Crystal record: AcPtI (P-3m1)

The starting structure is a calculated one from the Alexandria database (agm005633067).

Method
Our DFT code relaxed the cell in r2SCAN+D3(BJ), with our DFT code's soft PAW datasets, plane waves to 590 eV, Gaussian smearing of 0.02 eV. A copy was also relaxed with rVV10 (VASP) and rVV10+SOC (our DFT code).

Computing times, on virtual CPUs of a shared AMD EPYC server
Method | k-points | One run
r2SCAN+D3(BJ) (our DFT code) | 7×7×2 | 49 s on 1 CPU
rVV10 (VASP) | 7×7×2 | not given
rVV10+SOC (our DFT code) | 7×7×2 | 36 s on 2 CPUs
revTPSS (VASP) | 7×7×2 | not given
MGGAC (VASP) | 7×7×2 | not given
HSE06+D3(BJ) (our DFT code) | 4×4×1 | 45 s on 1 CPU
HSE12 (VASP) | 4×4×1 | not given
One run is the wall time to compute the 6-atom cell from scratch, at fixed geometry with those k-points, plus any analysis of its bands, orbitals and charges, which differs between methods.

The formation energy's elemental references include the I2 molecule.

Structure
The crystal is trigonal (P-3m1). Its primitive cell in JSON:
{"lattice_angstrom": [[3.9225, -2.2649, 0.052], [3.9225, 2.2649, 0.052], [-0.1564, 0.0, 11.8032]], "species": ["I", "I", "Pt", "Pt", "Ac", "Ac"], "fractional": [[0.1667, 0.1667, 0.8575], [0.8333, 0.8333, 0.1425], [0.1667, 0.1667, 0.469], [0.8333, 0.8333, 0.531], [0.5, 0.5, 0.3311], [0.5, 0.5, 0.6689]]}

Properties
Property | r2SCAN+D3(BJ) | rVV10 | rVV10+SOC
Band gap (eV) | 0.98 | 0.87 | 0.67
Formation energy (eV/atom) | −1.577 | −1.485 | −1.445
Volume per atom (Å³) | 34.96 | 35.94 | 35.65
Harmonic-mean electron mass (m_e) | 0.660 | n/a | n/a
Harmonic-mean hole mass (m_e) | 0.83 | n/a | n/a

In r2SCAN+D3(BJ) the gap is indirect; the valence edge is mainly Ac d and Pt d.

Stability
At 0 K, rVV10 in our DFT code finds no imaginary vibration at the zone centre.